NbRhAuZn (I-4m2)

This crystal was built from TaRhPtZn (I-4m2) by replacing Pt by Au, then replacing Ta by Nb.

PBEsol: plane-wave DFT (VASP), gave the structure
PET-OMat-S: machine-learned potential, relaxed for itself
r2SCAN: meta-GGA DFT (VASP), relaxed for itself
BEEF-vdW: plane-wave DFT (VASP), relaxed for itself

Computing times, on virtual CPUs of a shared AMD EPYC server
Method | k-points | One run
PBEsol (VASP) | 14×14×14 | not given
BEEF-vdW (VASP) | 14×14×14 | not given
r2SCAN (VASP) | 14×14×14 | not given
RPA@r2SCAN (VASP) | n/a | not given
PET-OMat-S | n/a | under 1 s on 1 CPU
PBEsol+DMFT (w2dynamics) | 16×16×16 | 15 min on 8 CPUs
One run is the wall time to compute the 4-atom cell from scratch, at fixed geometry with those k-points, plus any analysis of its bands, orbitals and charges, which differs between methods. The RPA's time for a cell covers about twenty starts of its program, on the primitive cell and several k-meshes, which count as one run. DMFT's k-points and times are for primitive cells, which can have fewer atoms, and one run covers its bands and all the iterations of its loop.

The Fermi velocity is from interpolated bands, which at times puts it 10 to 20% too low. BEEF-vdW is a GGA with nonlocal correlation for dispersion forces, fitted with surface chemistry in mind. The density of states is a broadened average over interpolated bands, and can be 20% or more from the value at the Fermi level itself. The k-mesh alone can make changes of about 3% in the density of states, so its trend here is hardly resolved.

{"space_group": "I-4m2 (No. 119)", "abc_angstrom": [3.934, 3.934, 7.826], "angles": [90, 90, 90], "sites": [["Zn", "2b", 0, 0, 0.5], ["Rh", "2d", 0.5, 0, 0.25], ["Nb", "2a", 0, 0, 0], ["Au", "2c", 0, 0.5, 0.25]]}

Property | PBEsol | PET-OMat-S | r2SCAN | BEEF-vdW
Formation energy (eV/atom) | −0.250 | −0.248 | −0.262 | −0.191
Volume per atom (Å³) | 15.14 | 15.87 | 15.47 | 16.05
Bulk modulus (GPa) | n/a | 163 | n/a | n/a
Density of states at E_F (states/eV per atom) | 0.87 | n/a | 0.88 | 0.99
Mean Fermi velocity (10⁵ m/s) | 2.5 | n/a | 2.5 | 2.1

It has no band gap in PBEsol, and the states at the Fermi level are mainly Nb d and Rh d. Dynamical mean-field theory (PBEsol+DMFT in w2dynamics; U = 3 eV and J = 0.48 eV on Nb d; U = 4.5 eV and J = 0.67 eV on Rh d) describes the paramagnet at 600 K. Such results depend on U and J. The paramagnet is a Fermi liquid. It has a mass enhancement of 1.3 and no large unscreened d moment.

At 0 K, PET-OMat-S finds no imaginary vibration in a supercell of 32 atoms. The RPA's numerical error is about 5 meV per atom in a crystal with a clear gap and 15 in one without, or at times three times that, so it doesn't resolve smaller differences. In RPA@r2SCAN (VASP), at the PBEsol geometry and so with some strain energy, this crystal's formation energy from the elements is −0.253 eV/atom.